Relaxed structures: CoSe2

Films of CoSe2 with (001) faces were cut to different thicknesses. Each has the bulk's composition, and bare surfaces. The in-plane lattice was held at the bulk's, and all atoms relaxed.

CoSe2 (Pa-3), spin-polarized, relaxed in PBE (VASP):
{"group": "Pa-3", "cell": {"a": 5.847}, "sites": [["Co", "4a", 0, 0, 0], ["Se", "8c", 0.1258, 0.6258, 0.8742]]}

The (001) surface of CoSe2 (Pa-3), 5.8 Å film, spin-polarized, relaxed in PBE (VASP):
12
Lattice="5.8468 0 0 0 5.8468 0 0 0 17.3947" pbc="T T F"
Se 5.068 0.793 6.492
Se 3.702 3.716 6.492
Co 5.772 2.87 7.357
Co 2.998 5.793 7.357
Se 2.199 2.184 7.777
Se 0.724 5.108 7.777
Se 5.123 2.184 9.618
Se 3.647 5.108 9.618
Co 2.849 2.87 10.038
Co 0.075 5.793 10.038
Se 2.145 0.793 10.902
Se 0.779 3.716 10.902

The (001) surface of CoSe2 (Pa-3), 8.8 Å film, spin-polarized, relaxed in PBE (VASP):
18
Lattice="5.8468 0 0 0 5.8468 0 0 0 20.3181" pbc="T T F"
Se 5.064 0.873 6.475
Se 3.706 3.796 6.475
Co 2.999 0.033 7.344
Co 5.772 2.957 7.344
Se 2.209 2.267 7.802
Se 0.715 5.191 7.802
Se 5.112 2.195 9.48
Se 3.658 5.118 9.48
Co 0 0 10.159
Co 2.923 2.923 10.159
Se 2.188 0.728 10.838
Se 0.735 3.652 10.838
Se 5.132 0.656 12.516
Se 3.638 3.58 12.516
Co 0.075 2.89 12.974
Co 2.848 5.814 12.974
Se 2.141 2.051 13.843
Se 0.782 4.974 13.843

The (001) surface of CoSe2 (Pa-3), 11.7 Å film, spin-polarized, relaxed in PBE (VASP) (doubtful):
24
Lattice="5.8468 0 0 0 5.8468 0 0 0 23.2415" pbc="T T F"
Se 5.053 0.832 6.465
Se 3.717 3.756 6.465
Co 5.773 2.912 7.338
Co 2.998 5.835 7.338
Se 2.202 2.216 7.772
Se 0.722 5.139 7.772
Se 5.117 2.165 9.456
Se 3.654 5.088 9.456
Co 2.93 2.883 10.164
Co 5.84 5.806 10.164
Se 2.202 0.686 10.872
Se 0.722 3.609 10.872
Se 5.125 0.686 12.369
Se 3.645 3.609 12.369
Co 0.007 2.883 13.077
Co 2.917 5.806 13.077
Se 2.193 2.165 13.786
Se 0.73 5.088 13.786
Se 5.125 2.216 15.47
Se 3.645 5.139 15.47
Co 2.849 2.912 15.904
Co 0.074 5.835 15.904
Se 2.13 0.832 16.776
Se 0.794 3.756 16.776
